Relaxed structures: In3GaBi4

Biaxial strain was applied to In3GaBi4 in the (100) plane. Positive strain is tensile. Indices refer to the conventional cell of the ordered crystal (Pmm2). On the tetragonal axes of the simpler crystal in which Ga and In aren't told apart, (100) is of the type {100}. The atoms and the rest of the lattice relaxed, so that the only stress is the imposed one.

In3GaBi4 (Pmm2), relaxed in PBEsol (VASP):
{"group": "Pmm2", "cell": {"a": 4.853, "b": 9.671, "c": 4.827}, "sites": [["Bi", "1c", 0.5, 0, 0.3943], ["Bi", "1d", 0.5, 0.5, 0.4034], ["Bi", "2g", 0, 0.2405, 0.6017], ["Ga", "1a", 0, 0, 0.0043], ["In", "1b", 0, 0.5, 0.9968], ["In", "2h", 0.5, 0.2478, 0.9989]]}

In3GaBi4 (Pmm2), -2.4% biaxial strain in the (100) plane, relaxed in PBEsol (VASP):
{"group": "Pmm2", "cell": {"a": 5.003, "b": 9.441, "c": 4.711}, "sites": [["Bi", "1c", 0.5, 0, 0.3961], ["Bi", "1d", 0.5, 0.5, 0.4086], ["Bi", "2g", 0, 0.2399, 0.5985], ["Ga", "1a", 0, 0, 0.0186], ["In", "1b", 0, 0.5, 0.0106], ["In", "2h", 0.5, 0.2479, 0.9845]]}

In3GaBi4 (Pmm2), -1.2% biaxial strain in the (100) plane, relaxed in PBEsol (VASP):
{"group": "Pmm2", "cell": {"a": 4.926, "b": 9.557, "c": 4.769}, "sites": [["Bi", "1c", 0.5, 0, 0.3956], ["Bi", "1d", 0.5, 0.5, 0.4054], ["Bi", "2g", 0, 0.2403, 0.6002], ["Ga", "1a", 0, 0, 0.0112], ["In", "1b", 0, 0.5, 0.0041], ["In", "2h", 0.5, 0.2478, 0.9916]]}

In3GaBi4 (Pmm2), +1.2% biaxial strain in the (100) plane, relaxed in PBEsol (VASP):
{"group": "Pmm2", "cell": {"a": 4.775, "b": 9.789, "c": 4.885}, "sites": [["Bi", "1c", 0.5, 0, 0.3898], ["Bi", "1d", 0.5, 0.5, 0.4002], ["Bi", "2g", 0, 0.2404, 0.6054], ["Ga", "1a", 0, 0, 0.997], ["In", "1b", 0, 0.5, 0.9891], ["In", "2h", 0.5, 0.2482, 0.0065]]}

In3GaBi4 (Pmm2), +2.4% biaxial strain in the (100) plane, relaxed in PBEsol (VASP):
{"group": "Pmm2", "cell": {"a": 4.703, "b": 9.906, "c": 4.943}, "sites": [["Bi", "1c", 0.5, 0, 0.3843], ["Bi", "1d", 0.5, 0.5, 0.3956], ["Bi", "2g", 0, 0.2398, 0.61], ["Ga", "1a", 0, 0, 0.9922], ["In", "1b", 0, 0.5, 0.9825], ["In", "2h", 0.5, 0.2485, 0.0127]]}

In3GaBi4 (Pmm2), +2.4% biaxial strain in the (100) plane, other dimensions held, relaxed in PBEsol (VASP):
{"group": "Pmm2", "cell": {"a": 4.852, "b": 9.906, "c": 4.943}, "sites": [["Bi", "1c", 0.5, 0, 0.3837], ["Bi", "1d", 0.5, 0.5, 0.3915], ["Bi", "2g", 0, 0.2396, 0.6129], ["Ga", "1a", 0, 0, 0.9995], ["In", "1b", 0, 0.5, 0.9888], ["In", "2h", 0.5, 0.2481, 0.0054]]}
